Relaxed structures: ZrV2

In ZrV2, every Zr atom was replaced by Hf or Ta. Each began in the structure of ZrV2, and the atoms and the lattice relaxed within its symmetry.

TaV2 (Fd-3m), held on the lattice of ZrV2, relaxed in PBE (GPAW):
{"group": "Fd-3m", "origin": 2, "cell": {"a": 7.358}, "sites": [["Ta", "8b", 0.125, 0.125, 0.625], ["V", "16c", 0, 0, 0]]}
